Relaxed structures: Cs3SbTe3

In Cs3SbTe3, one Sb atom in 4 was replaced by Zn, Ge or Pb. All runs used one cell of 28 atoms, in which the atoms and the lattice relaxed.

Cs3SbTe3 (R3m), relaxed in r2SCAN (our DFT code):
{"group": "R3m", "cell": {"a": 12.242, "c": 7.846}, "sites": [["Cs", "9b", 0.0549, 0.5275, 0.6662], ["Sb", "3a", 0, 0, 0.6439], ["Te", "9b", 0.0935, 0.5468, 0.164]]}

Cs3SbTe3 (R3m), relaxed in r2SCAN+rVV10 (our DFT code):
{"group": "R3m", "cell": {"a": 11.958, "c": 7.797}, "sites": [["Cs", "9b", 0.0601, 0.5301, 0.6671], ["Sb", "3a", 0, 0, 0.6445], ["Te", "9b", 0.0888, 0.5444, 0.1629]]}

Cs3SbTe3 (R3m), relaxed in PBE0 (VASP):
{"group": "R3m", "cell": {"a": 12.231, "c": 7.809}, "sites": [["Cs", "9b", 0.0545, 0.5272, 0.6664], ["Sb", "3a", 0, 0, 0.6441], ["Te", "9b", 0.0952, 0.5476, 0.1637]]}

Zn substituting for Sb in Cs3SbTe3 (R3m), 1 in 4, spin-polarized, relaxed in r2SCAN (our DFT code):
{"group": "R3m", "cell": {"a": 12.207, "c": 31.288}, "sites": [["Cs", "9b", 0.1926, 0.3851, 0.1652], ["Cs", "9b", 0.1952, 0.3903, 0.4167], ["Cs", "9b", 0.1954, 0.3907, 0.6666], ["Cs", "9b", 0.1955, 0.391, 0.9143], ["Sb", "3a", 0, 0, 0.3377], ["Sb", "3a", 0, 0, 0.5879], ["Sb", "3a", 0, 0, 0.8386], ["Te", "9b", 0.2116, 0.4233, 0.7892], ["Te", "9b", 0.2132, 0.4264, 0.041], ["Te", "9b", 0.2132, 0.4265, 0.2916], ["Te", "9b", 0.2135, 0.427, 0.5425], ["Zn", "3a", 0, 0, 0.1197]]}

Zn substituting for Sb in Cs3SbTe3 (R3m), 1 in 4, spin-polarized, relaxed in PBEsol (our DFT code):
{"group": "R3m", "cell": {"a": 11.877, "c": 30.757}, "sites": [["Cs", "9b", 0.0526, 0.5263, 0.1682], ["Cs", "9b", 0.0577, 0.5288, 0.9166], ["Cs", "9b", 0.0585, 0.5292, 0.6667], ["Cs", "9b", 0.059, 0.5295, 0.4191], ["Sb", "3a", 0, 0, 0.1621], ["Sb", "3a", 0, 0, 0.4128], ["Sb", "3a", 0, 0, 0.663], ["Te", "9b", 0.0841, 0.542, 0.5439], ["Te", "9b", 0.0873, 0.5437, 0.0416], ["Te", "9b", 0.0874, 0.5437, 0.2921], ["Te", "9b", 0.0878, 0.5439, 0.7906], ["Zn", "3a", 0, 0, 0.8801]]}

Zn substituting for Sb in Cs3SbTe3 (R3m), 1 in 4, spin-polarized, relaxed in r2SCAN+rVV10 (our DFT code):
{"group": "R3m", "cell": {"a": 11.922, "c": 31.096}, "sites": [["Cs", "9b", 0.0568, 0.5284, 0.1683], ["Cs", "9b", 0.062, 0.531, 0.9169], ["Cs", "9b", 0.0634, 0.5317, 0.4193], ["Cs", "9b", 0.0647, 0.5323, 0.6668], ["Sb", "3a", 0, 0, 0.1616], ["Sb", "3a", 0, 0, 0.4123], ["Sb", "3a", 0, 0, 0.6627], ["Te", "9b", 0.0849, 0.5425, 0.5441], ["Te", "9b", 0.0886, 0.5443, 0.0414], ["Te", "9b", 0.0887, 0.5444, 0.292], ["Te", "9b", 0.0889, 0.5445, 0.7905], ["Zn", "3a", 0, 0, 0.8803]]}

Zn substituting for Sb in Cs3SbTe3 (R3m), 1 in 4, spin-polarized, relaxed in PBE0 (VASP):
{"group": "R3m", "cell": {"a": 12.194, "c": 31.171}, "sites": [["Cs", "9b", 0.0534, 0.5267, 0.1679], ["Cs", "9b", 0.0551, 0.5276, 0.6673], ["Cs", "9b", 0.0556, 0.5278, 0.4184], ["Cs", "9b", 0.0563, 0.5281, 0.917], ["Sb", "3a", 0, 0, 0.1619], ["Sb", "3a", 0, 0, 0.4121], ["Sb", "3a", 0, 0, 0.662], ["Te", "9b", 0.0898, 0.5449, 0.5439], ["Te", "9b", 0.0945, 0.5473, 0.0419], ["Te", "9b", 0.0946, 0.5473, 0.2918], ["Te", "9b", 0.0951, 0.5476, 0.7914], ["Zn", "3a", 0, 0, 0.8801]]}

Zn substituting for Sb in Cs3SbTe3 (R3m), 1 in 4, spin-polarized, relaxed in HSE06 (our DFT code):
{"group": "R3m", "cell": {"a": 12.35, "c": 31.115}, "sites": [["Cs", "9b", 0.1917, 0.3834, 0.1653], ["Cs", "9b", 0.1927, 0.3853, 0.6662], ["Cs", "9b", 0.1931, 0.3863, 0.9148], ["Cs", "9b", 0.1934, 0.3869, 0.4165], ["Sb", "3a", 0, 0, 0.338], ["Sb", "3a", 0, 0, 0.5879], ["Sb", "3a", 0, 0, 0.8383], ["Te", "9b", 0.2128, 0.4257, 0.7895], ["Te", "9b", 0.2151, 0.4302, 0.0413], ["Te", "9b", 0.2151, 0.4303, 0.2914], ["Te", "9b", 0.2155, 0.4309, 0.5421], ["Zn", "3a", 0, 0, 0.12]]}

Ge substituting for Sb in Cs3SbTe3 (R3m), 1 in 4, spin-polarized, relaxed in r2SCAN (our DFT code):
{"group": "R3m", "cell": {"a": 12.218, "c": 31.297}, "sites": [["Cs", "9b", 0.0547, 0.5274, 0.9167], ["Cs", "9b", 0.0551, 0.5275, 0.1669], ["Cs", "9b", 0.0565, 0.5283, 0.4175], ["Cs", "9b", 0.0588, 0.5294, 0.6663], ["Ge", "3a", 0, 0, 0.9003], ["Sb", "3a", 0, 0, 0.1611], ["Sb", "3a", 0, 0, 0.4111], ["Sb", "3a", 0, 0, 0.6617], ["Te", "9b", 0.0932, 0.5466, 0.791], ["Te", "9b", 0.0933, 0.5466, 0.0409], ["Te", "9b", 0.0933, 0.5466, 0.2916], ["Te", "9b", 0.0973, 0.5486, 0.5424]]}

Ge substituting for Sb in Cs3SbTe3 (R3m), 1 in 4, spin-polarized, relaxed in PBEsol (our DFT code):
{"group": "R3m", "cell": {"a": 11.888, "c": 30.766}, "sites": [["Cs", "9b", 0.0558, 0.5279, 0.9166], ["Cs", "9b", 0.0558, 0.5279, 0.1669], ["Cs", "9b", 0.0577, 0.5288, 0.4175], ["Cs", "9b", 0.0599, 0.53, 0.6663], ["Ge", "3a", 0, 0, 0.9014], ["Sb", "3a", 0, 0, 0.1616], ["Sb", "3a", 0, 0, 0.4117], ["Sb", "3a", 0, 0, 0.6623], ["Te", "9b", 0.0874, 0.5437, 0.7907], ["Te", "9b", 0.0875, 0.5437, 0.0407], ["Te", "9b", 0.0875, 0.5438, 0.2914], ["Te", "9b", 0.0911, 0.5456, 0.5424]]}

Ge substituting for Sb in Cs3SbTe3 (R3m), 1 in 4, spin-polarized, relaxed in r2SCAN+rVV10 (our DFT code):
{"group": "R3m", "cell": {"a": 11.93, "c": 31.101}, "sites": [["Cs", "9b", 0.06, 0.53, 0.9168], ["Cs", "9b", 0.0602, 0.5301, 0.1671], ["Cs", "9b", 0.062, 0.531, 0.4178], ["Cs", "9b", 0.0653, 0.5326, 0.6664], ["Ge", "3a", 0, 0, 0.9008], ["Sb", "3a", 0, 0, 0.1613], ["Sb", "3a", 0, 0, 0.4112], ["Sb", "3a", 0, 0, 0.6619], ["Te", "9b", 0.0884, 0.5442, 0.7907], ["Te", "9b", 0.0886, 0.5443, 0.0406], ["Te", "9b", 0.0886, 0.5443, 0.2913], ["Te", "9b", 0.0925, 0.5462, 0.5424]]}

Ge substituting for Sb in Cs3SbTe3 (R3m), 1 in 4, spin-polarized, relaxed in HSE06 (VASP):
{"group": "R3m", "cell": {"a": 12.328, "c": 31.113}, "sites": [["Cs", "9b", 0.1925, 0.3851, 0.4166], ["Cs", "9b", 0.1928, 0.3856, 0.1663], ["Cs", "9b", 0.1933, 0.3866, 0.9159], ["Cs", "9b", 0.194, 0.3881, 0.6669], ["Ge", "3a", 0, 0, 0.1003], ["Sb", "3a", 0, 0, 0.3382], ["Sb", "3a", 0, 0, 0.5888], ["Sb", "3a", 0, 0, 0.8388], ["Te", "9b", 0.2151, 0.4301, 0.0417], ["Te", "9b", 0.2151, 0.4301, 0.2923], ["Te", "9b", 0.2151, 0.4301, 0.5424], ["Te", "9b", 0.2167, 0.4334, 0.7911]]}

Ge substituting for Sb in Cs3SbTe3 (R3m), 1 in 4, spin-polarized, relaxed in PBE0 (VASP):
{"group": "R3m", "cell": {"a": 12.213, "c": 31.156}, "sites": [["Cs", "9b", 0.1937, 0.3873, 0.4166], ["Cs", "9b", 0.1939, 0.3878, 0.1663], ["Cs", "9b", 0.1944, 0.3889, 0.9158], ["Cs", "9b", 0.1953, 0.3906, 0.6669], ["Ge", "3a", 0, 0, 0.1002], ["Sb", "3a", 0, 0, 0.3382], ["Sb", "3a", 0, 0, 0.5888], ["Sb", "3a", 0, 0, 0.8388], ["Te", "9b", 0.2142, 0.4283, 0.5425], ["Te", "9b", 0.2142, 0.4283, 0.2924], ["Te", "9b", 0.2142, 0.4284, 0.0418], ["Te", "9b", 0.2158, 0.4315, 0.791]]}

Pb substituting for Sb in Cs3SbTe3 (R3m), 1 in 4, spin-polarized, relaxed in r2SCAN (our DFT code):
{"group": "R3m", "cell": {"a": 12.289, "c": 31.38}, "sites": [["Cs", "9b", 0.1919, 0.3837, 0.6665], ["Cs", "9b", 0.1932, 0.3865, 0.1661], ["Cs", "9b", 0.1939, 0.3877, 0.9164], ["Cs", "9b", 0.194, 0.3881, 0.417], ["Pb", "3a", 0, 0, 0.0954], ["Sb", "3a", 0, 0, 0.3386], ["Sb", "3a", 0, 0, 0.5882], ["Sb", "3a", 0, 0, 0.8396], ["Te", "9b", 0.2049, 0.4098, 0.7921], ["Te", "9b", 0.2137, 0.4274, 0.0417], ["Te", "9b", 0.2138, 0.4276, 0.2916], ["Te", "9b", 0.2139, 0.4279, 0.5431]]}

Pb substituting for Sb in Cs3SbTe3 (R3m), 1 in 4, spin-polarized, relaxed in PBEsol (our DFT code):
{"group": "R3m", "cell": {"a": 11.948, "c": 30.84}, "sites": [["Cs", "9b", 0.1927, 0.3853, 0.6668], ["Cs", "9b", 0.1935, 0.387, 0.1661], ["Cs", "9b", 0.1945, 0.3889, 0.4168], ["Cs", "9b", 0.1946, 0.3891, 0.9165], ["Pb", "3a", 0, 0, 0.0947], ["Sb", "3a", 0, 0, 0.3381], ["Sb", "3a", 0, 0, 0.5875], ["Sb", "3a", 0, 0, 0.8387], ["Te", "9b", 0.2017, 0.4035, 0.7927], ["Te", "9b", 0.2107, 0.4213, 0.0418], ["Te", "9b", 0.2109, 0.4217, 0.2917], ["Te", "9b", 0.211, 0.422, 0.5432]]}

Pb substituting for Sb in Cs3SbTe3 (R3m), 1 in 4, spin-polarized, relaxed in r2SCAN+rVV10 (our DFT code):
{"group": "R3m", "cell": {"a": 11.998, "c": 31.17}, "sites": [["Cs", "9b", 0.1951, 0.3902, 0.6665], ["Cs", "9b", 0.1958, 0.3916, 0.1661], ["Cs", "9b", 0.1965, 0.393, 0.4165], ["Cs", "9b", 0.1967, 0.3934, 0.9161], ["Pb", "3a", 0, 0, 0.0948], ["Sb", "3a", 0, 0, 0.3384], ["Sb", "3a", 0, 0, 0.5881], ["Sb", "3a", 0, 0, 0.8392], ["Te", "9b", 0.2027, 0.4055, 0.7925], ["Te", "9b", 0.2113, 0.4225, 0.0419], ["Te", "9b", 0.2114, 0.4229, 0.292], ["Te", "9b", 0.2115, 0.4231, 0.5433]]}

Pb substituting for Sb in Cs3SbTe3 (R3m), 1 in 4, spin-polarized, relaxed in HSE06 (VASP):
{"group": "R3m", "cell": {"a": 12.396, "c": 31.195}, "sites": [["Cs", "9b", 0.1898, 0.3797, 0.6662], ["Cs", "9b", 0.1919, 0.3839, 0.166], ["Cs", "9b", 0.1921, 0.3841, 0.9165], ["Cs", "9b", 0.1926, 0.3853, 0.4172], ["Pb", "3a", 0, 0, 0.0966], ["Sb", "3a", 0, 0, 0.3384], ["Sb", "3a", 0, 0, 0.5881], ["Sb", "3a", 0, 0, 0.8396], ["Te", "9b", 0.2063, 0.4126, 0.7921], ["Te", "9b", 0.2156, 0.4312, 0.0417], ["Te", "9b", 0.2156, 0.4313, 0.2915], ["Te", "9b", 0.2157, 0.4314, 0.5432]]}

Pb substituting for Sb in Cs3SbTe3 (R3m), 1 in 4, spin-polarized, relaxed in PBE0 (VASP):
{"group": "R3m", "cell": {"a": 12.277, "c": 31.249}, "sites": [["Cs", "9b", 0.0492, 0.5246, 0.6672], ["Cs", "9b", 0.0529, 0.5264, 0.1673], ["Cs", "9b", 0.0533, 0.5266, 0.4169], ["Cs", "9b", 0.0541, 0.5271, 0.9163], ["Pb", "3a", 0, 0, 0.9034], ["Sb", "3a", 0, 0, 0.1605], ["Sb", "3a", 0, 0, 0.4119], ["Sb", "3a", 0, 0, 0.6616], ["Te", "9b", 0.0775, 0.5387, 0.5412], ["Te", "9b", 0.0959, 0.5479, 0.2916], ["Te", "9b", 0.096, 0.548, 0.0417], ["Te", "9b", 0.0963, 0.5481, 0.7902]]}
